Relaxed structures from a DFT study of Mo on Al's site in MgAl2O4 (Fd-3m)

They can include metastable forms and reference structures, such as a clean host or a free molecule. Learned potentials proposed many of the starting structures, and made any amorphous part.

A periodic cell (Al51Mg26MoO104, charge +1, atomic moments summing to 1.9 μB), relaxed in r2SCAN:
182
Lattice="12.1271 4.0424 0 4.0424 0 12.1271 0 -12.1271 4.0424" pbc="T T T"
Mg 9.095 1.007 1.009
O 1.907 -2.131 1.914
O 9.995 -2.128 1.912
O 4.144 0.078 1.889
O 12.234 0.117 1.921
Al 2.022 -4.037 2.027
Al 8.085 -2.019 2.02
Al 6.064 -0.012 2.017
Al 12.122 2.024 2.026
O 3.934 -4.149 2.135
O 6.175 -1.915 2.13
O 7.971 -0.105 2.132
O 10.206 2.129 2.132
Mg 7.08 -5.046 3.028
Mg 3.031 -1.027 3.033
Mg 11.112 -1.007 3.034
O 6.173 -8.204 3.937
O 3.929 -5.952 3.936
O 12.008 -5.953 3.924
O 2.133 -4.154 3.941
O 10.205 -4.152 3.922
O 7.973 -1.911 3.931
O 6.171 -0.112 3.927
O 12.004 2.124 3.935
Al 8.086 -8.088 4.041
Al 2.018 -6.061 4.034
Al 10.098 -6.066 4.035
Al 4.045 -4.039 4.043
Al 12.104 -4.039 4.019
Al 6.066 -2.025 4.041
Al 8.083 -0.006 4.044
Al 10.098 2.014 4.042
O 4.145 -10.238 4.129
O 1.893 -7.981 4.125
O 1.885 0.078 4.146
O 9.993 -7.975 4.151
O 8.186 -6.175 4.153
O 5.956 -3.937 4.156
O 4.155 -2.132 4.155
O 12.238 -2.128 4.15
O 9.99 0.107 4.155
O 8.188 1.908 4.161
Mg 0.984 -11.141 5.028
Mg 5.077 -7.052 5.024
Mg 9.096 -3.028 5.048
Mg 13.133 1.014 5.049
Mg 5.07 0.982 5.071
O 9.993 -6.177 5.947
O 12.212 -3.939 5.933
Al 4.016 -10.181 5.999
O 5.926 -10.215 5.96
Al 1.954 -8.111 5.995
O 8.189 -7.97 5.953
O 1.92 -6.205 5.96
O 4.16 -3.932 5.956
O 5.955 -2.126 5.953
O 8.188 0.113 5.956
O 9.996 1.909 5.956
O 3.901 -8.243 6.081
Al 10.101 -8.088 6.061
Al 8.092 -6.059 6.06
Al 6.071 -4.03 6.063
Al 4.042 -2.021 6.064
Al 12.119 -2.018 6.057
Al 10.106 0 6.064
Al 8.093 2.018 6.07
Al 14.14 4.03 6.065
O 2.107 -10.012 6.15
O 12.007 -8.198 6.179
O 6.169 -5.954 6.2
O 7.979 -4.151 6.169
O 2.13 -1.917 6.174
O 10.216 -1.909 6.171
O 3.925 -0.111 6.172
O 12.024 -0.113 6.171
Mg 7.103 -9.119 7.053
Mg 11.103 -5.058 7.068
Mg 3.014 -5.025 7.056
Mg 7.078 -1.013 7.077
O 3.883 -10.112 7.927
O 2.037 -8.244 7.943
O 10.2 -8.203 7.976
O 8.002 -5.932 7.98
O 6.199 -4.121 7.981
O 3.929 -1.91 7.972
O 12.024 -1.908 7.966
O 10.221 -0.107 7.972
Al 1.955 -10.18 8.058
Mo 4.042 -8.085 8.085
Al 12.099 -8.107 8.092
Al 6.13 -5.99 8.111
Al 8.112 -4.02 8.078
Al 10.113 -2.014 8.085
Al 4.04 -0.003 8.085
Al 12.128 0.005 8.082
Al 14.146 2.025 8.086
O 6.047 -7.927 8.227
O 12.209 -6.195 8.189
O 4.202 -6.058 8.243
O 10.01 -3.924 8.194
O 8.207 -2.124 8.192
O 5.952 0.111 8.186
O 14.041 0.112 8.2
O 12.239 1.911 8.196
Mg 9.108 -7.07 9.101
Mg 5.055 -3.016 9.095
Mg 13.109 -3.008 9.117
Mg 9.099 1.007 9.093
O 12.232 -7.976 10.001
O 5.978 -6.158 10.02
O 14.042 -6.173 9.969
O 8.204 -3.929 9.991
O 10.006 -2.129 9.995
O 4.15 0.107 9.992
O 12.242 0.105 9.995
O 14.037 1.915 9.997
O 4.183 -7.927 10.089
Al 12.119 -6.068 10.109
Al 10.11 -4.039 10.108
Al 8.09 -2.023 10.101
Al 6.063 -0.005 10.101
Al 14.148 0.012 10.11
Al 12.127 2.019 10.107
O 6.165 -9.966 10.21
O 7.999 -8.188 10.237
Al 6.13 -8.059 10.174
Al 4.069 -5.989 10.17
O 10.218 -5.95 10.222
O 12.022 -4.157 10.216
O 3.941 -4.121 10.238
O 6.177 -1.911 10.214
O 14.286 -1.911 10.209
O 7.977 -0.116 10.206
O 10.217 2.128 10.215
Mg 3.008 -9.118 11.146
Mg 11.115 -9.1 11.121
Mg 7.1 -5.028 11.142
Mg 11.117 -1.007 11.118
Mg 15.156 3.032 11.116
O 7.973 -9.999 12.019
O 6.191 -8.188 12.044
O 14.255 -8.19 12.013
O 12.025 -5.952 12.016
O 3.94 -5.931 12.041
O 10.219 -4.152 12.018
O 7.978 -1.922 12.009
O 6.176 -0.116 12.01
O 14.256 -0.109 12.016
O 12.013 2.127 12.023
Al 6.066 -10.109 12.136
Al 10.113 -6.062 12.135
Al 12.125 -4.039 12.127
Al 6.064 -2.021 12.128
Al 14.148 -2.014 12.135
Al 8.089 -0.023 12.104
Al 10.107 2.013 12.119
O 4.155 -10.217 12.234
Al 8.107 -8.088 12.151
O 10.006 -7.975 12.246
O 8.203 -6.174 12.246
Al 4.038 -4.019 12.15
O 5.952 -3.926 12.245
O 14.038 -3.923 12.232
O 4.15 -2.12 12.246
O 12.241 -2.127 12.231
O 9.999 0.109 12.238
Mg 13.131 -7.081 13.14
Mg 9.098 -3.033 13.139
Mg 5.055 -7.068 13.152
O 5.949 -10.221 14.037
O 8.203 -7.974 14.05
O 10.002 -6.173 14.047
O 12.236 -3.928 14.032
Al 4.036 -10.11 14.145
Al 14.141 -4.042 14.143
O 3.923 -8.195 14.247
Al 10.113 -8.086 14.153
Al 8.091 -6.059 14.152
O 14.252 -5.954 14.249
O 12.018 -8.199 14.264
O 6.178 -5.948 14.26
Mg 7.072 -9.102 15.145

A periodic cell (Al51Mg26MoO104, charge -1, atomic moments summing to 1.8 μB), relaxed in r2SCAN:
182
Lattice="12.1271 4.0424 0 4.0424 0 12.1271 0 -12.1271 4.0424" pbc="T T T"
Mg 9.074 1.014 1.019
O 1.91 -2.118 1.925
O 9.986 -2.13 1.912
O 4.153 0.052 1.853
O 12.234 0.13 1.929
Al 2.024 -4.029 2.034
Al 8.081 -2.02 2.022
Al 6.055 -0.005 2.015
Al 12.118 2.027 2.036
O 3.939 -4.146 2.141
O 6.176 -1.914 2.135
O 7.966 -0.111 2.136
O 10.196 2.123 2.135
Mg 7.082 -5.044 3.042
Mg 3.032 -0.989 3.041
Mg 11.103 -0.998 3.022
O 6.175 -8.2 3.944
O 3.933 -5.951 3.942
O 11.992 -5.96 3.901
O 2.132 -4.15 3.937
O 10.196 -4.154 3.903
O 7.969 -1.908 3.935
O 6.161 -0.106 3.934
O 11.982 2.111 3.944
Al 2.013 -6.068 4.036
Al 10.095 -6.069 4.03
Al 12.1 -4.034 4.005
Al 6.057 -2.015 4.046
Al 8.067 0.002 4.049
Al 10.076 2.011 4.042
O 4.155 -10.268 4.102
Al 8.08 -8.09 4.05
O 1.862 -7.973 4.099
Al 4.043 -4.041 4.055
O 12.224 -2.113 4.131
O 9.99 -7.984 4.151
O 8.192 -6.179 4.152
O 5.954 -3.927 4.156
O 4.148 -2.129 4.154
O 1.836 0.045 4.158
O 9.977 0.105 4.152
O 8.172 1.908 4.16
Mg 0.948 -11.176 4.995
Mg 9.112 -3.019 5.038
Mg 5.037 1.056 5.037
Mg 5.052 -7.076 5.071
Mg 13.138 1.014 5.051
O 5.934 -10.231 5.945
O 1.9 -6.194 5.939
O 10 -6.179 5.942
O 12.18 -3.93 5.89
Al 3.98 -10.17 6.012
O 3.841 -8.289 5.978
Al 1.958 -8.146 6.008
O 8.181 -7.979 5.957
O 4.154 -3.936 5.962
O 5.953 -2.125 5.951
Al 12.128 -2.024 6.048
O 8.191 0.108 5.96
O 9.99 1.901 5.957
O 2.056 -10.069 6.076
Al 10.085 -8.092 6.068
Al 8.092 -6.055 6.067
O 7.995 -4.137 6.145
Al 6.076 -4.036 6.069
Al 4.042 -2.021 6.064
Al 10.106 0 6.064
Al 14.135 4.035 6.059
O 11.985 -8.211 6.181
O 6.189 -5.939 6.188
O 2.132 -1.917 6.176
O 10.222 -1.901 6.17
O 3.93 -0.107 6.166
O 12.021 -0.108 6.167
Mg 7.026 -9.082 7.098
Mg 3.048 -5.099 7.091
Mg 11.131 -5.059 7.067
Mg 7.074 -1.013 7.075
O 3.786 -10.248 7.868
O 1.881 -8.34 7.867
Al 1.944 -10.18 8.018
O 10.179 -8.216 7.983
O 8.045 -5.888 7.968
O 6.248 -4.088 7.969
O 3.937 -1.913 7.973
O 12.04 -1.907 7.968
O 10.235 -0.105 7.974
Mo 4.042 -8.085 8.085
Al 12.08 -8.118 8.107
Al 8.132 -4.009 8.062
Al 10.136 -2.01 8.085
Al 4.042 -0.001 8.072
Al 12.146 -0.002 8.078
Al 14.155 2.015 8.081
O 12.167 -6.239 8.201
Al 6.14 -5.989 8.151
O 10.032 -3.911 8.186
O 8.229 -2.111 8.183
O 5.952 0.108 8.19
O 14.051 0.106 8.193
O 12.243 1.908 8.193
O 6.203 -7.829 8.303
O 4.299 -5.922 8.302
Mg 9.08 -7.069 9.102
Mg 5.052 -3.053 9.086
Mg 13.186 -3.044 9.072
Mg 9.109 0.998 9.104
O 12.216 -7.99 10.025
O 14.022 -6.188 9.982
O 8.227 -3.916 9.988
O 10.016 -2.122 9.992
O 4.145 0.103 9.986
O 12.246 0.111 9.991
O 14.036 1.915 9.992
Al 8.083 -10.103 10.122
O 6.027 -6.1 10.094
Al 12.119 -6.072 10.102
Al 10.126 -4.035 10.1
Al 8.094 -2.027 10.091
Al 6.06 -0.014 10.093
Al 14.157 0.006 10.113
Al 12.13 2.02 10.104
O 6.184 -9.976 10.231
Al 6.127 -8.023 10.161
O 4.244 -7.881 10.192
Al 4.104 -6 10.158
O 10.211 -5.948 10.227
O 12.03 -4.149 10.212
O 6.175 -1.925 10.203
O 14.278 -1.895 10.224
O 7.977 -0.129 10.198
O 10.225 2.129 10.215
O 8.031 -8.196 10.28
O 3.931 -4.095 10.274
Mg 3.032 -9.093 11.099
Mg 11.1 -9.109 11.131
Mg 11.138 -1.014 11.109
Mg 15.153 3.025 11.111
Mg 7.137 -4.993 11.175
O 7.987 -10.014 12.038
O 14.258 -8.2 12.014
O 12.019 -5.948 12.018
O 10.221 -4.143 12.018
O 7.98 -1.932 11.998
O 6.171 -0.132 11.993
O 14.239 -0.096 12.031
O 12.013 2.128 12.016
Al 6.071 -10.102 12.134
O 6.222 -8.197 12.071
Al 10.116 -6.059 12.139
O 3.929 -5.902 12.067
Al 12.131 -4.037 12.119
Al 6.064 -2.021 12.127
Al 14.154 -2.01 12.129
Al 8.095 -0.029 12.098
Al 10.1 2.01 12.126
O 4.151 -10.219 12.228
Al 8.111 -8.092 12.165
Al 4.032 -4.013 12.157
O 14.037 -3.928 12.226
O 12.241 -2.128 12.238
O 10.015 0.096 12.223
O 10.015 -7.973 12.267
O 8.219 -6.167 12.268
O 5.957 -3.911 12.261
O 4.148 -2.11 12.256
Mg 5.058 -7.066 13.13
Mg 13.13 -7.083 13.127
Mg 9.101 -3.026 13.144
O 5.947 -10.227 14.04
O 12.232 -3.93 14.031
Al 4.033 -10.109 14.131
O 8.21 -7.975 14.067
O 10.009 -6.169 14.057
Al 14.139 -4.046 14.128
O 3.916 -8.194 14.229
Al 10.115 -8.081 14.168
Al 8.094 -6.061 14.166
O 14.245 -5.959 14.24
O 12.022 -8.197 14.265
O 6.179 -5.942 14.257
Mg 7.068 -9.104 15.167

A periodic cell (Al51Mg26MoO104, charge -2, atomic moments summing to 0.9 μB), relaxed in r2SCAN:
182
Lattice="12.1271 4.0424 0 4.0424 0 12.1271 0 -12.1271 4.0424" pbc="T T T"
Mg 9.051 1.034 1.034
O 4.154 0.039 1.845
O 1.911 -2.11 1.928
O 9.974 -2.131 1.918
O 12.233 0.146 1.943
Al 2.028 -4.021 2.037
Al 8.074 -2.021 2.026
Al 6.048 -0.001 2.014
Al 12.118 2.036 2.049
O 3.945 -4.145 2.145
O 6.172 -1.913 2.14
O 7.957 -0.11 2.143
O 10.19 2.126 2.146
Mg 3.033 -0.988 3.043
Mg 11.085 -0.982 3.012
Mg 7.079 -5.047 3.051
O 3.931 -5.958 3.948
O 11.98 -5.968 3.884
O 10.182 -4.161 3.883
O 2.132 -4.146 3.929
O 7.963 -1.903 3.937
O 6.149 -0.103 3.937
Al 6.044 -10.11 4.046
O 6.155 -8.185 3.965
Al 1.999 -6.069 4.024
Al 10.092 -6.075 4.023
Al 12.077 -4.029 3.979
Al 6.049 -2.013 4.048
Al 10.066 2.018 4.048
O 11.98 2.113 3.955
O 4.155 -10.302 4.075
Al 8.064 -8.084 4.061
O 1.819 -7.976 4.055
Al 4.043 -4.054 4.069
O 12.197 -2.107 4.104
Al 8.054 0.01 4.053
O 9.985 -7.99 4.154
O 8.198 -6.18 4.151
O 5.956 -3.922 4.156
O 4.142 -2.136 4.158
O 1.84 0.04 4.166
O 9.965 0.114 4.153
O 8.156 1.918 4.157
Mg 0.923 -11.205 4.971
Mg 9.124 -3.01 5.026
Mg 5.013 1.068 5.032
Mg 13.142 1.007 5.054
Mg 4.999 -7.079 5.181
O 5.929 -10.233 5.94
O 3.754 -8.371 5.854
O 1.861 -6.191 5.894
O 10.007 -6.18 5.941
O 12.146 -3.932 5.851
O 5.951 -2.124 5.948
Al 3.957 -10.178 6.005
Al 1.926 -8.178 5.964
O 8.179 -7.976 5.966
O 4.153 -3.949 5.97
Al 12.121 -2.022 6.032
O 8.182 0.112 5.961
O 9.98 1.906 5.96
O 2.022 -10.133 6.067
Al 10.079 -8.091 6.076
Al 8.102 -6.044 6.069
O 8.023 -4.127 6.136
Al 6.089 -4.032 6.07
Al 4.038 -2.038 6.068
Al 10.101 0.007 6.066
Al 14.135 4.034 6.061
O 11.975 -8.213 6.19
O 6.224 -5.912 6.185
O 2.13 -1.92 6.178
O 10.22 -1.891 6.166
O 3.929 -0.115 6.164
O 12.011 -0.101 6.163
Mg 6.99 -9.06 7.104
Mg 3.069 -5.203 7.106
Mg 11.153 -5.06 7.069
Mg 7.073 -1.02 7.078
O 3.796 -10.216 7.844
O 1.81 -8.372 7.794
Al 1.957 -10.181 8.007
O 10.173 -8.214 7.992
Mo 3.971 -7.957 8.022
O 8.06 -5.884 7.968
O 6.296 -4.055 7.957
O 3.939 -1.919 7.975
O 12.047 -1.909 7.963
O 10.239 -0.099 7.976
Al 12.078 -8.117 8.116
Al 8.154 -4.004 8.055
Al 10.15 -2.006 8.084
Al 4.039 -0.005 8.067
Al 12.158 -0.008 8.076
Al 14.157 1.999 8.08
O 12.16 -6.253 8.209
Al 6.145 -5.976 8.16
O 10.047 -3.909 8.182
O 8.248 -2.103 8.178
O 5.949 0.107 8.184
O 14.058 0.095 8.193
O 12.243 1.908 8.191
O 6.171 -7.817 8.319
O 4.362 -5.749 8.406
Mg 13.274 -3.036 9.041
Mg 9.078 -7.062 9.113
Mg 5.036 -3.109 9.072
Mg 9.106 0.999 9.106
O 12.216 -7.994 10.033
O 14.024 -6.192 9.982
O 8.245 -3.911 9.986
O 10.025 -2.119 9.99
O 4.141 0.099 9.981
O 12.241 0.122 9.993
O 14.023 1.921 9.992
Al 8.069 -10.096 10.119
O 6.077 -6.086 10.126
Al 12.129 -6.066 10.098
Al 10.145 -4.028 10.094
Al 8.094 -2.032 10.08
Al 6.057 -0.025 10.083
Al 14.152 0.015 10.129
Al 12.121 2.025 10.104
O 6.17 -9.966 10.227
Al 6.112 -7.994 10.167
O 4.266 -7.817 10.229
Al 4.11 -5.977 10.188
O 10.22 -5.943 10.229
O 12.051 -4.137 10.2
O 6.167 -1.943 10.19
O 7.975 -0.142 10.185
O 10.219 2.138 10.217
O 8.03 -8.197 10.284
O 3.913 -4.049 10.331
O 14.264 -1.861 10.268
Mg 3.052 -9.063 11.049
Mg 11.094 -9.11 11.135
Mg 11.147 -1.015 11.105
Mg 15.149 3.02 11.108
Mg 7.16 -4.97 11.194
O 7.983 -10.016 12.035
O 14.257 -8.21 12.015
O 12.021 -5.945 12.015
O 10.229 -4.138 12.014
O 7.978 -1.94 11.991
O 6.168 -0.145 11.978
O 12 2.138 12.017
Al 6.064 -10.098 12.131
O 6.227 -8.199 12.084
Al 10.121 -6.056 12.141
O 3.922 -5.875 12.104
Al 12.139 -4.032 12.109
Al 6.059 -2.024 12.121
Al 14.147 -1.995 12.142
O 14.221 -0.074 12.066
Al 8.098 -0.04 12.088
O 4.143 -10.217 12.215
Al 8.109 -8.089 12.168
Al 4.018 -3.995 12.181
O 14.038 -3.925 12.219
O 12.232 -2.125 12.249
O 10.021 0.088 12.222
O 10.014 -7.971 12.273
O 8.229 -6.162 12.278
O 5.956 -3.901 12.272
O 4.145 -2.091 12.275
Mg 5.055 -7.064 13.126
Mg 13.125 -7.091 13.12
Mg 9.105 -3.025 13.144
O 5.943 -10.233 14.038
O 12.224 -3.935 14.028
Al 4.026 -10.111 14.116
O 8.206 -7.975 14.07
O 10.011 -6.165 14.059
Al 14.128 -4.054 14.113
O 3.9 -8.199 14.209
Al 10.105 -8.073 14.185
Al 8.096 -6.061 14.178
O 14.236 -5.968 14.231
O 12.011 -8.191 14.272
O 6.178 -5.935 14.251
Mg 7.069 -9.105 15.18

A periodic cell (Al51Mg26MoO104, atomic moments summing to 2.8 μB), relaxed in r2SCAN:
182
Lattice="12.1271 4.0424 0 4.0424 0 12.1271 0 -12.1271 4.0424" pbc="T T T"
Mg 9.086 1.009 1.013
O 1.91 -2.125 1.918
O 9.991 -2.131 1.912
O 4.15 0.07 1.874
O 12.235 0.124 1.924
Al 2.022 -4.035 2.029
Al 8.083 -2.019 2.02
Al 6.059 -0.005 2.017
Al 12.122 2.026 2.031
O 3.937 -4.146 2.136
O 6.176 -1.913 2.133
O 7.97 -0.108 2.134
O 10.204 2.126 2.132
Mg 7.081 -5.046 3.036
Mg 3.031 -1.008 3.035
Mg 11.108 -1.002 3.027
O 6.177 -8.202 3.938
O 3.931 -5.951 3.936
O 12.002 -5.954 3.915
O 2.133 -4.151 3.938
O 10.201 -4.153 3.913
O 7.974 -1.91 3.931
O 6.169 -0.111 3.93
O 11.998 2.122 3.939
Al 8.084 -8.089 4.045
Al 2.016 -6.065 4.036
Al 10.098 -6.066 4.033
Al 4.044 -4.041 4.046
Al 12.102 -4.035 4.012
Al 6.064 -2.022 4.043
Al 8.078 -0.002 4.047
Al 10.092 2.012 4.042
O 4.151 -10.255 4.113
O 1.874 -7.976 4.109
O 12.23 -2.119 4.141
O 9.993 -7.978 4.15
O 8.19 -6.177 4.153
O 5.956 -3.932 4.156
O 4.153 -2.13 4.153
O 1.869 0.07 4.152
O 9.986 0.106 4.154
O 8.187 1.907 4.161
Mg 0.971 -11.154 5.015
Mg 5.06 -7.07 5.045
Mg 9.103 -3.025 5.044
Mg 13.135 1.013 5.05
Mg 5.057 1.001 5.06
O 9.996 -6.177 5.946
O 12.197 -3.933 5.91
Al 3.999 -10.168 6.002
O 5.931 -10.217 5.956
O 3.86 -8.268 6.006
Al 1.959 -8.129 5.999
O 8.192 -7.973 5.953
O 1.913 -6.196 5.951
O 4.159 -3.931 5.955
O 5.954 -2.126 5.953
O 8.191 0.11 5.958
O 9.995 1.906 5.955
O 2.083 -10.043 6.126
Al 10.098 -8.089 6.064
Al 8.089 -6.058 6.064
Al 6.073 -4.036 6.067
Al 4.043 -2.022 6.064
Al 12.125 -2.022 6.053
Al 10.106 0 6.063
Al 8.088 2.022 6.075
Al 14.139 4.035 6.06
O 12 -8.202 6.181
O 6.174 -5.953 6.196
O 7.986 -4.145 6.159
O 2.13 -1.917 6.174
O 10.217 -1.906 6.172
O 3.926 -0.112 6.172
O 12.022 -0.11 6.169
Mg 7.082 -9.101 7.071
Mg 11.117 -5.057 7.066
Mg 3.029 -5.044 7.067
Mg 7.077 -1.013 7.077
O 3.859 -10.165 7.903
O 1.963 -8.268 7.9
Al 1.957 -10.168 8.042
O 10.194 -8.208 7.978
O 8.017 -5.918 7.975
O 6.216 -4.114 7.975
O 3.932 -1.913 7.974
O 12.026 -1.908 7.967
O 10.226 -0.106 7.973
Mo 4.043 -8.084 8.086
Al 12.096 -8.107 8.098
Al 6.128 -6.003 8.128
Al 8.115 -4.021 8.072
Al 10.12 -2.013 8.084
Al 4.041 -0.002 8.081
Al 12.134 0.001 8.08
Al 14.148 2.022 8.084
O 12.195 -6.21 8.195
O 10.018 -3.92 8.191
O 8.214 -2.122 8.188
O 5.952 0.108 8.189
O 14.043 0.111 8.197
O 12.239 1.91 8.195
O 6.122 -7.903 8.269
O 4.227 -6.005 8.267
Mg 9.094 -7.071 9.103
Mg 5.054 -3.035 9.093
Mg 13.13 -3.026 9.099
Mg 9.104 1.002 9.1
O 12.226 -7.982 10.011
O 14.038 -6.174 9.975
O 6.002 -6.127 10.044
O 8.212 -3.925 9.989
O 10.008 -2.127 9.995
O 4.148 0.103 9.991
O 12.243 0.107 9.992
O 14.036 1.913 9.994
Al 12.122 -6.07 10.105
Al 10.114 -4.039 10.105
Al 8.09 -2.026 10.096
Al 6.062 -0.008 10.099
Al 14.154 0.005 10.11
Al 12.129 2.019 10.107
O 6.172 -9.974 10.219
Al 6.125 -8.041 10.171
O 4.225 -7.903 10.164
Al 4.087 -6.002 10.168
O 10.216 -5.951 10.223
O 12.02 -4.155 10.216
O 6.175 -1.918 10.21
O 14.282 -1.911 10.214
O 7.977 -0.124 10.204
O 10.221 2.13 10.215
O 8.014 -8.194 10.26
O 3.936 -4.113 10.254
Mg 3.025 -9.1 11.126
Mg 11.109 -9.103 11.125
Mg 11.126 -1.01 11.114
Mg 15.155 3.028 11.114
Mg 7.114 -5.015 11.155
O 7.982 -10.009 12.029
O 14.256 -8.195 12.013
O 12.021 -5.951 12.016
O 10.219 -4.149 12.019
O 7.979 -1.926 12.004
O 6.175 -0.122 12.004
O 14.247 -0.103 12.022
O 12.014 2.128 12.019
Al 6.069 -10.105 12.133
O 6.211 -8.194 12.061
Al 10.114 -6.062 12.136
O 3.934 -5.914 12.056
Al 12.127 -4.039 12.124
Al 6.064 -2.021 12.127
Al 14.151 -2.013 12.13
Al 8.093 -0.025 12.103
Al 10.103 2.013 12.124
O 4.154 -10.219 12.234
Al 8.109 -8.092 12.158
Al 4.035 -4.018 12.151
O 14.035 -3.925 12.231
O 12.24 -2.128 12.235
O 10.008 0.102 12.232
O 10.011 -7.975 12.256
O 8.21 -6.173 12.255
O 5.952 -3.92 12.251
O 4.149 -2.117 12.25
Mg 5.056 -7.068 13.14
Mg 13.131 -7.082 13.134
Mg 9.1 -3.029 13.14
O 5.948 -10.224 14.039
O 12.232 -3.93 14.031
Al 4.035 -10.11 14.14
O 8.21 -7.975 14.06
O 10.007 -6.17 14.05
Al 14.138 -4.045 14.136
O 3.917 -8.195 14.238
Al 10.117 -8.083 14.161
Al 8.093 -6.06 14.157
O 14.248 -5.958 14.246
O 12.023 -8.198 14.265
O 6.179 -5.945 14.258
Mg 7.071 -9.101 15.157

A periodic cell (Al51Mg26MoO104, charge +2, atomic moments summing to 0.9 μB), relaxed in r2SCAN:
182
Lattice="12.1271 4.0424 0 4.0424 0 12.1271 0 -12.1271 4.0424" pbc="T T T"
Mg 9.104 1.003 1.004
O 1.906 -2.137 1.91
O 9.999 -2.128 1.91
O 4.141 0.081 1.904
O 12.234 0.109 1.916
Al 2.021 -4.04 2.024
Al 8.087 -2.019 2.018
Al 6.07 -0.019 2.017
Al 12.123 2.022 2.022
O 3.932 -4.152 2.134
O 6.176 -1.917 2.127
O 7.972 -0.103 2.129
O 10.209 2.13 2.129
Mg 7.082 -5.044 3.022
Mg 3.029 -1.044 3.032
Mg 11.114 -1.01 3.037
O 6.172 -8.207 3.938
O 3.925 -5.953 3.936
O 12.014 -5.949 3.932
O 2.132 -4.156 3.944
O 10.205 -4.152 3.927
O 7.975 -1.913 3.928
O 6.175 -0.113 3.923
O 12.01 2.125 3.93
Al 8.089 -8.088 4.039
Al 2.018 -6.057 4.031
Al 10.098 -6.065 4.035
Al 4.045 -4.038 4.039
Al 12.099 -4.039 4.019
Al 6.069 -2.029 4.039
Al 8.091 -0.01 4.043
Al 10.105 2.012 4.04
O 4.139 -10.22 4.148
O 1.906 -7.986 4.138
O 1.899 0.085 4.141
O 9.994 -7.972 4.151
O 8.182 -6.174 4.154
O 5.957 -3.942 4.157
O 4.159 -2.134 4.156
O 12.241 -2.135 4.155
O 9.994 0.107 4.156
O 8.193 1.907 4.162
Mg 0.997 -11.129 5.039
Mg 5.102 -7.025 5.001
Mg 13.13 1.014 5.048
Mg 9.091 -3.03 5.05
Mg 5.092 0.958 5.089
O 9.992 -6.177 5.949
O 12.212 -3.942 5.945
Al 4.031 -10.201 6.001
O 5.916 -10.21 5.967
Al 1.929 -8.099 5.987
O 8.191 -7.967 5.952
O 1.92 -6.212 5.965
O 4.164 -3.933 5.955
O 5.956 -2.124 5.953
O 8.186 0.113 5.955
O 10 1.91 5.954
Al 10.107 -8.088 6.058
Al 8.097 -6.058 6.057
Al 6.073 -4.023 6.06
Al 4.043 -2.021 6.064
Al 12.109 -2.013 6.059
Al 10.106 0 6.063
Al 8.103 2.013 6.068
Al 14.139 4.023 6.067
O 2.141 -9.981 6.178
O 3.935 -8.184 6.156
O 12.016 -8.194 6.177
O 6.169 -5.956 6.207
O 7.976 -4.153 6.177
O 2.129 -1.919 6.174
O 10.212 -1.91 6.172
O 3.921 -0.11 6.172
O 12.026 -0.114 6.172
Mg 7.127 -9.14 7.035
Mg 2.993 -5 7.039
Mg 11.091 -5.057 7.073
Mg 7.082 -1.014 7.079
O 3.909 -10.067 7.964
O 2.079 -8.205 7.97
O 10.207 -8.202 7.971
O 7.992 -5.944 7.986
O 6.186 -4.127 7.987
O 3.925 -1.908 7.971
O 12.019 -1.907 7.965
O 10.218 -0.107 7.971
Al 1.949 -10.19 8.075
Mo 4.042 -8.085 8.085
Al 12.102 -8.109 8.087
Al 6.136 -5.979 8.095
Al 8.109 -4.018 8.083
Al 10.106 -2.012 8.087
Al 4.04 -0.004 8.088
Al 12.121 0.01 8.084
Al 14.143 2.029 8.089
O 6.006 -7.964 8.2
O 12.22 -6.183 8.183
O 4.177 -6.103 8.206
O 10.004 -3.925 8.198
O 8.202 -2.125 8.197
O 5.952 0.113 8.183
O 14.037 0.114 8.204
O 12.237 1.913 8.199
Mg 9.121 -7.07 9.097
Mg 5.056 -2.998 9.095
Mg 13.086 -2.987 9.134
Mg 9.097 1.01 9.089
O 4.15 -7.985 10.013
O 12.236 -7.974 9.992
O 5.944 -6.189 9.992
O 14.043 -6.171 9.963
O 8.195 -3.933 9.992
O 10.003 -2.13 9.997
O 4.153 0.109 9.994
O 12.241 0.102 9.998
O 14.037 1.917 10
Al 12.114 -6.069 10.112
Al 10.105 -4.039 10.112
Al 8.089 -2.021 10.105
Al 6.064 -0.002 10.103
Al 14.143 0.02 10.109
Al 12.125 2.019 10.109
O 6.165 -9.958 10.205
O 7.999 -8.185 10.224
Al 6.156 -8.071 10.182
Al 4.055 -5.968 10.168
O 10.22 -5.95 10.22
O 12.021 -4.16 10.216
O 3.945 -4.123 10.223
O 6.179 -1.905 10.218
O 14.296 -1.917 10.202
O 7.978 -0.109 10.211
O 10.213 2.127 10.217
Mg 11.12 -9.098 11.119
Mg 7.088 -5.04 11.131
Mg 11.109 -1.003 11.123
Mg 15.158 3.036 11.118
Mg 2.983 -9.144 11.168
O 7.971 -9.992 12.014
O 6.179 -8.183 12.031
O 14.254 -8.185 12.012
O 12.029 -5.952 12.015
O 3.946 -5.949 12.022
O 10.218 -4.154 12.018
O 7.977 -1.918 12.013
O 6.178 -0.108 12.018
O 14.265 -0.115 12.01
O 12.012 2.126 12.028
Al 6.067 -10.113 12.139
Al 10.113 -6.062 12.134
Al 4.041 -4.018 12.148
Al 12.122 -4.039 12.13
Al 6.064 -2.021 12.128
Al 14.146 -2.015 12.138
Al 8.086 -0.023 12.106
Al 10.109 2.015 12.116
O 4.16 -10.216 12.234
Al 8.112 -8.087 12.15
O 10.006 -7.975 12.242
O 8.197 -6.178 12.237
O 5.949 -3.934 12.237
O 14.04 -3.921 12.231
O 4.151 -2.123 12.241
O 12.243 -2.126 12.226
O 9.99 0.115 12.244
Mg 13.129 -7.082 13.147
Mg 9.097 -3.036 13.137
Mg 5.053 -7.069 13.159
O 5.95 -10.218 14.036
O 8.201 -7.973 14.044
O 9.999 -6.175 14.045
O 12.239 -3.926 14.03
Al 10.114 -8.086 14.149
Al 8.089 -6.058 14.146
Al 14.141 -4.041 14.147
Al 4.038 -10.111 14.151
O 3.926 -8.196 14.252
O 12.015 -8.201 14.266
O 6.177 -5.951 14.261
O 14.255 -5.953 14.251
Mg 7.074 -9.101 15.138
